Relaxed structures: C10F8

Hydrostatic pressure was applied to C10F8. The atoms and the lattice relaxed at each pressure.

C10F8 (P21/c), relaxed in r2SCAN+D4:
{"group": "P2_1/c", "cell": {"a": 8.906, "b": 6.136, "c": 8.727, "beta": 115.01}, "sites": [["C", "4e", 0.0288, 0.6048, 0.4874], ["C", "4e", 0.0822, 0.2398, 0.1409], ["C", "4e", 0.1938, 0.6642, 0.591], ["C", "4e", 0.2406, 0.1749, 0.2419], ["C", "4e", 0.297, 0.5295, 0.7167], ["F", "4e", 0.0335, 0.0651, 0.6705], ["F", "4e", 0.2549, 0.646, 0.0686], ["F", "4e", 0.3411, 0.1971, 0.8651], ["F", "4e", 0.4505, 0.5906, 0.8153]]}

C10F8 (P21/c), at 0.5 GPa, relaxed in r2SCAN+D4:
{"group": "P2_1/c", "cell": {"a": 8.734, "b": 6.095, "c": 8.552, "beta": 114.14}, "sites": [["C", "4e", 0.0289, 0.6059, 0.4874], ["C", "4e", 0.0832, 0.2417, 0.1415], ["C", "4e", 0.1954, 0.6661, 0.5913], ["C", "4e", 0.2428, 0.1756, 0.2437], ["C", "4e", 0.2994, 0.5311, 0.7184], ["F", "4e", 0.0339, 0.0611, 0.6711], ["F", "4e", 0.2575, 0.6428, 0.0679], ["F", "4e", 0.3437, 0.1954, 0.8682], ["F", "4e", 0.4538, 0.5943, 0.8182]]}

C10F8 (P21/c), at 0.5 GPa, relaxed in HSE06+D3(BJ):
{"group": "P2_1/c", "cell": {"a": 9.139, "b": 6.105, "c": 8.775, "beta": 116.97}, "sites": [["C", "4e", 0.0277, 0.6037, 0.4858], ["C", "4e", 0.0852, 0.239, 0.144], ["C", "4e", 0.193, 0.6622, 0.5876], ["C", "4e", 0.2436, 0.1754, 0.2428], ["C", "4e", 0.2982, 0.5278, 0.7143], ["F", "4e", 0.0389, 0.0674, 0.6755], ["F", "4e", 0.2512, 0.6499, 0.0621], ["F", "4e", 0.3462, 0.1968, 0.8662], ["F", "4e", 0.4515, 0.5869, 0.8105]]}

C10F8 (P21/c), at 1 GPa, relaxed in r2SCAN+D4:
{"group": "P2_1/c", "cell": {"a": 8.615, "b": 6.067, "c": 8.412, "beta": 113.47}, "sites": [["C", "4e", 0.0291, 0.6066, 0.4876], ["C", "4e", 0.0837, 0.2435, 0.1417], ["C", "4e", 0.1967, 0.667, 0.5919], ["C", "4e", 0.2441, 0.177, 0.2449], ["C", "4e", 0.301, 0.5313, 0.7199], ["F", "4e", 0.0338, 0.058, 0.6709], ["F", "4e", 0.2596, 0.641, 0.0679], ["F", "4e", 0.3452, 0.1929, 0.8703], ["F", "4e", 0.4559, 0.5959, 0.8208]]}

C10F8 (P21/c), at 1 GPa, relaxed in HSE06+D3(BJ):
{"group": "P2_1/c", "cell": {"a": 9.125, "b": 6.028, "c": 8.604, "beta": 117.3}, "sites": [["C", "4e", 0.0276, 0.6049, 0.4855], ["C", "4e", 0.0869, 0.2433, 0.1452], ["C", "4e", 0.1943, 0.6626, 0.5875], ["C", "4e", 0.2467, 0.1804, 0.2449], ["C", "4e", 0.3011, 0.5254, 0.7156], ["F", "4e", 0.0408, 0.0606, 0.6771], ["F", "4e", 0.2525, 0.6478, 0.0607], ["F", "4e", 0.3506, 0.1886, 0.8692], ["F", "4e", 0.4557, 0.5841, 0.8121]]}

C10F8 (P21/c), at 1.5 GPa, relaxed in r2SCAN+D4:
{"group": "P2_1/c", "cell": {"a": 8.518, "b": 6.04, "c": 8.313, "beta": 112.92}, "sites": [["C", "4e", 0.0292, 0.6072, 0.4876], ["C", "4e", 0.0841, 0.245, 0.1418], ["C", "4e", 0.1977, 0.6679, 0.5922], ["C", "4e", 0.2451, 0.178, 0.2459], ["C", "4e", 0.3023, 0.5317, 0.721], ["F", "4e", 0.0337, 0.0554, 0.6708], ["F", "4e", 0.2613, 0.6392, 0.0678], ["F", "4e", 0.3462, 0.1911, 0.8718], ["F", "4e", 0.4574, 0.5978, 0.8228]]}

C10F8 (P21/c), at 1.5 GPa, relaxed in HSE06+D3(BJ):
{"group": "P2_1/c", "cell": {"a": 8.872, "b": 6.035, "c": 8.454, "beta": 115.52}, "sites": [["C", "4e", 0.0283, 0.6055, 0.4863], ["C", "4e", 0.0856, 0.2436, 0.1442], ["C", "4e", 0.1958, 0.6643, 0.5892], ["C", "4e", 0.2458, 0.1792, 0.2455], ["C", "4e", 0.3016, 0.5278, 0.7177], ["F", "4e", 0.0378, 0.0595, 0.675], ["F", "4e", 0.2558, 0.6453, 0.0631], ["F", "4e", 0.3485, 0.1902, 0.8705], ["F", "4e", 0.4563, 0.589, 0.8159]]}
